Crystal record: W2Ru2GeSi7 (Pm)

W2Ru2GeSi7 was modelled from W2Mo2GeSi7 (Pm; itself made from MoSi2 by substitution) by replacing Mo by Ru.

How was it computed?
Structure relaxed by PBEsol in the program GPAW. Relaxed separately: the machine-learned potential MACE-MPA-0.

Computing times, on virtual CPUs of a shared server
Method | k-points | One run
PBEsol (GPAW) | 8×8×4 | 1.8 min on 8 CPUs
r2SCAN (VASP) | 8×8×4 | not given
MACE-MPA-0 | n/a | under 1 s on 1 CPU
One run is the wall time to compute the 12-atom cell from scratch, at fixed geometry with those k-points, plus any analysis of its bands, orbitals and charges, which differs between methods.

The density of states is a broadened average over interpolated bands, and can be 20% or more from the value at the Fermi level itself.

Where are the atoms?
data_W2Ru2GeSi7
_symmetry_space_group_name_H-M 'Pm'
_symmetry_Int_Tables_number 6
_cell_length_a 4.491
_cell_length_b 4.525
_cell_length_c 7.936
_cell_angle_alpha 90
_cell_angle_beta 91.08
_cell_angle_gamma 90
loop_
_atom_site_label
_atom_site_fract_x
_atom_site_fract_y
_atom_site_fract_z
Si1 0.504 0 0.168
Si2 0.4948 0 0.8391
Si3 0.9915 0 0.6739
Si4 0.7497 0.5 0.5756
Si5 0.2815 0.5 0.4135
Si6 0.2536 0.5 0.0802
Si7 0.7522 0.5 0.9094
Ge1 0.9818 0 0.3409
Ru1 0.4837 0 0.5297
Ru2 0.7598 0.5 0.2218
W1 0.0021 0 0.999
W2 0.2453 0.5 0.749

What is known of its stability?
At 0 K, MACE-MPA-0 finds it unstable against strain.

What does the calculation predict?
Formation energy (eV/atom): PBEsol gives −0.361, MACE-MPA-0 gives −0.271
Volume per atom (Å³): PBEsol gives 13.44, MACE-MPA-0 gives 13.43
Density of states within 0.4 eV of E_F (states/eV per atom): PBEsol gives 0.24

It has no band gap in PBEsol.